Relaxed structures: ZnSe

The crystal structure of ZnSe was changed from zinc blende to rocksalt or NiAs type. The composition was held, and the atoms and the lattice relaxed within each structure's symmetry.

ZnSe (Fm-3m), unstable to distortion according to a learned potential, relaxed in PW91 (GPAW):
{"group": "Fm-3m", "cell": {"a": 5.357}, "sites": [["Se", "4b", 0, 0, 0.5], ["Zn", "4a", 0, 0, 0]]}

ZnSe (P63/mmc), unstable to distortion according to a learned potential, relaxed in PW91 (GPAW):
{"group": "P6_3/mmc", "cell": {"a": 3.811, "c": 6.171}, "sites": [["Se", "2c", "1/3", "2/3", 0.25], ["Zn", "2a", 0, 0, 0]]}
